Relaxed structures: SiC

A uniaxial stress strained SiC along [110]. Positive strain is tensile. The atoms and the rest of the lattice relaxed, so that the only stress is the imposed one.

SiC (F-43m), relaxed in MS2 (VASP):
{"group": "F-43m", "cell": {"a": 4.352}, "sites": [["C", "4a", 0, 0, 0], ["Si", "4d", 0.25, 0.25, 0.75]]}

SiC (F-43m), -2.4% uniaxial strain along [110], relaxed in PBEsol (GPAW):
{"group": "Imm2", "cell": {"a": 3.012, "b": 3.082, "c": 4.403}, "sites": [["C", "2a", 0, 0, 0.9988], ["Si", "2b", 0, 0.5, 0.7512]]}

SiC (F-43m), -2.4% uniaxial strain along [110], relaxed in MS2 (VASP):
{"group": "Imm2", "cell": {"a": 3.003, "b": 3.073, "c": 4.388}, "sites": [["C", "2a", 0, 0, 0.9989], ["Si", "2b", 0, 0.5, 0.7511]]}

SiC (F-43m), -2.4% uniaxial strain along [110], relaxed in PBE (CP2K):
{"group": "Imm2", "cell": {"a": 3.018, "b": 3.088, "c": 4.408}, "sites": [["C", "2a", 0, 0, 0.0011], ["Si", "2b", 0, 0.5, 0.2489]]}

SiC (F-43m), -1.2% uniaxial strain along [110], relaxed in PBEsol (GPAW):
{"group": "Imm2", "cell": {"a": 3.049, "b": 3.084, "c": 4.384}, "sites": [["C", "2a", 0, 0, 0.9994], ["Si", "2b", 0, 0.5, 0.7506]]}

SiC (F-43m), -1.2% uniaxial strain along [110], relaxed in MS2 (VASP):
{"group": "Imm2", "cell": {"a": 3.04, "b": 3.075, "c": 4.37}, "sites": [["C", "2a", 0, 0, 0.9995], ["Si", "2b", 0, 0.5, 0.7505]]}

SiC (F-43m), -1.2% uniaxial strain along [110], relaxed in PBE (CP2K):
{"group": "Imm2", "cell": {"a": 3.055, "b": 3.09, "c": 4.391}, "sites": [["C", "2a", 0, 0, 0.0005], ["Si", "2b", 0, 0.5, 0.2495]]}

SiC (F-43m), +1.2% uniaxial strain along [110], relaxed in PBEsol (GPAW):
{"group": "Imm2", "cell": {"a": 3.088, "b": 3.123, "c": 4.344}, "sites": [["C", "2a", 0, 0, 0.9994], ["Si", "2b", 0, 0.5, 0.7506]]}

SiC (F-43m), +1.2% uniaxial strain along [110], relaxed in MS2 (VASP):
{"group": "Imm2", "cell": {"a": 3.079, "b": 3.114, "c": 4.333}, "sites": [["C", "2a", 0, 0, 0.9995], ["Si", "2b", 0, 0.5, 0.7505]]}

SiC (F-43m), +1.2% uniaxial strain along [110], relaxed in PBE (CP2K):
{"group": "Imm2", "cell": {"a": 3.095, "b": 3.129, "c": 4.355}, "sites": [["C", "2a", 0, 0, 0.9995], ["Si", "2b", 0, 0.5, 0.7505]]}

SiC (F-43m), +2.4% uniaxial strain along [110], relaxed in MS2 (VASP):
{"group": "Imm2", "cell": {"a": 3.082, "b": 3.151, "c": 4.314}, "sites": [["C", "2a", 0, 0, 0.999], ["Si", "2b", 0, 0.5, 0.751]]}

SiC (F-43m), +2.4% uniaxial strain along [110], relaxed in PBE (CP2K):
{"group": "Imm2", "cell": {"a": 3.097, "b": 3.166, "c": 4.337}, "sites": [["C", "2a", 0, 0, 0.9991], ["Si", "2b", 0, 0.5, 0.7509]]}

SiC (F-43m), +2.4% uniaxial strain along [110], other dimensions held, relaxed in MS2 (VASP):
{"group": "Imm2", "cell": {"a": 3.077, "b": 3.151, "c": 4.352}, "sites": [["C", "2a", 0, 0, 0.001], ["Si", "2b", 0, 0.5, 0.249]]}

SiC (F-43m), +2.4% uniaxial strain along [110], other dimensions held, relaxed in PBE (CP2K):
{"group": "Imm2", "cell": {"a": 3.092, "b": 3.166, "c": 4.373}, "sites": [["C", "2a", 0, 0, 0.9991], ["Si", "2b", 0, 0.5, 0.7509]]}
